Relaxed structures: Zn4S3Se

In Zn4S3Se, one Se atom in 4 was replaced by As or Bi. All runs used one cell of 32 atoms, in which the atoms and the lattice relaxed.

Zn4S3Se (Pmm2), relaxed in PBEsol (VASP):
{"group": "Pmm2", "cell": {"a": 3.836, "b": 7.677, "c": 5.422}, "sites": [["S", "1a", 0, 0, 0.7494], ["S", "2h", 0.5, 0.2444, 0.2502], ["Se", "1b", 0, 0.5, 0.7508], ["Zn", "1c", 0.5, 0, 0.5059], ["Zn", "1d", 0.5, 0.5, 0.4802], ["Zn", "2g", 0, 0.2408, 0.0066]]}

As substituting for Se in Zn4S3Se (Pmm2), 1 in 4, spin-polarized, relaxed in PBEsol (VASP):
{"group": "Fmm2", "cell": {"a": 15.161, "b": 15.386, "c": 10.955}, "sites": [["As", "4a", 0, 0, 0.3692], ["S", "8b", 0.25, 0.25, 0.3743], ["S", "8c", 0, 0.2495, 0.3739], ["S", "16e", 0.1253, 0.1282, 0.6262], ["S", "16e", 0.1253, 0.1285, 0.122], ["Se", "4a", 0, 0, 0.8744], ["Se", "8d", 0.2456, 0, 0.3746], ["Zn", "8c", 0, 0.1272, 0.2474], ["Zn", "8c", 0, 0.1302, 0.7485], ["Zn", "8d", 0.1188, 0, 0.5148], ["Zn", "8d", 0.1267, 0, 0.0106], ["Zn", "16e", 0.1247, 0.2492, 0.4966], ["Zn", "16e", 0.2487, 0.1297, 0.2472]]}

Bi substituting for Se in Zn4S3Se (Pmm2), 1 in 4, spin-polarized, relaxed in PBEsol (VASP):
{"group": "Fmm2", "cell": {"a": 15.208, "b": 15.532, "c": 11.043}, "sites": [["Bi", "4a", 0, 0, 0.3666], ["S", "8b", 0.25, 0.25, 0.3737], ["S", "8c", 0, 0.2477, 0.874], ["S", "16e", 0.1263, 0.1302, 0.6294], ["S", "16e", 0.127, 0.1296, 0.1182], ["Se", "4a", 0, 0, 0.8746], ["Se", "8d", 0.2446, 0, 0.3744], ["Zn", "8c", 0, 0.1287, 0.7496], ["Zn", "8c", 0, 0.1377, 0.2371], ["Zn", "8d", 0.1266, 0, 0.009], ["Zn", "8d", 0.1272, 0, 0.5292], ["Zn", "16e", 0.1255, 0.2486, 0.4951], ["Zn", "16e", 0.2474, 0.1304, 0.2486]]}
